Relaxed structures: TaWN

One point defect at a time was put into TaWN: N vacancy (site 1 of 2); N vacancy (site 2 of 2). The perfect cell has 27 atoms. Its lattice was held, and the atoms relaxed.

A neutral N vacancy (site 1 of 2) in TaWN (P31m), 27-atom cell, relaxed in r2SCAN:
{"group": "R3", "cell": {"a": 9.01, "c": 14.729}, "sites": [["N", "3a", 0, 0, 0.1698], ["N", "3a", 0, 0, 0.5032], ["N", "9b", 0.0016, 0.6677, 0.1703], ["N", "9b", 0.0018, 0.3345, 0.6626], ["Ta", "9b", 0.1077, 0.2242, 0.0826], ["Ta", "9b", 0.1078, 0.8914, 0.7504], ["Ta", "9b", 0.11, 0.5549, 0.0818], ["W", "9b", 0.2121, 0.4402, 0.2491], ["W", "9b", 0.214, 0.4389, 0.9159], ["W", "9b", 0.2199, 0.7762, 0.5839]]}

A neutral N vacancy (site 1 of 2) in TaWN (P31m), 27-atom cell, relaxed in PBEsol:
{"group": "R3", "cell": {"a": 8.976, "c": 14.637}, "sites": [["N", "3a", 0, 0, 0.1701], ["N", "3a", 0, 0, 0.503], ["N", "9b", 0.0006, 0.6669, 0.1703], ["N", "9b", 0.0016, 0.3343, 0.6627], ["Ta", "9b", 0.1083, 0.2238, 0.0827], ["Ta", "9b", 0.1084, 0.8912, 0.75], ["Ta", "9b", 0.1099, 0.555, 0.082], ["W", "9b", 0.2134, 0.4406, 0.2491], ["W", "9b", 0.215, 0.4395, 0.916], ["W", "9b", 0.2211, 0.7765, 0.5838]]}

A neutral N vacancy (site 2 of 2) in TaWN (P31m), 27-atom cell, relaxed in r2SCAN:
{"group": "R3m", "cell": {"a": 9.01, "c": 14.729}, "sites": [["N", "3a", 0, 0, 0.3315], ["N", "3a", 0, 0, 0.6604], ["N", "18c", 0.0029, 0.3343, 0.8365], ["Ta", "9b", 0.1091, 0.2182, 0.0795], ["Ta", "9b", 0.11, 0.2199, 0.4189], ["Ta", "9b", 0.1101, 0.2202, 0.7489], ["W", "9b", 0.2041, 0.1021, 0.916], ["W", "9b", 0.2157, 0.1079, 0.2507], ["W", "9b", 0.2184, 0.1092, 0.5834]]}

A neutral N vacancy (site 2 of 2) in TaWN (P31m), 27-atom cell, relaxed in PBEsol:
{"group": "R3m", "cell": {"a": 8.976, "c": 14.637}, "sites": [["N", "3a", 0, 0, 0.3306], ["N", "3a", 0, 0, 0.6611], ["N", "18c", 0.0023, 0.3338, 0.8365], ["Ta", "9b", 0.1091, 0.2182, 0.08], ["Ta", "9b", 0.1103, 0.2205, 0.4183], ["Ta", "9b", 0.1104, 0.2208, 0.7489], ["W", "9b", 0.208, 0.104, 0.9167], ["W", "9b", 0.2175, 0.1088, 0.2506], ["W", "9b", 0.2184, 0.1092, 0.583]]}
